Relaxed structures: Sc2MnSe4

In Sc2MnSe4, every Mn atom was replaced by Fe, Ni or Zn. Each began in the structure of Sc2MnSe4, and the atoms and the lattice relaxed within its symmetry.

Sc2ZnSe4 (Fd-3m), relaxed in PBE (Quantum ESPRESSO):
{"group": "Fd-3m", "origin": 2, "cell": {"a": 11.067}, "sites": [["Sc", "16c", 0, 0, 0], ["Se", "32e", 0.005, 0.005, 0.245], ["Zn", "8b", 0.125, 0.125, 0.625]]}
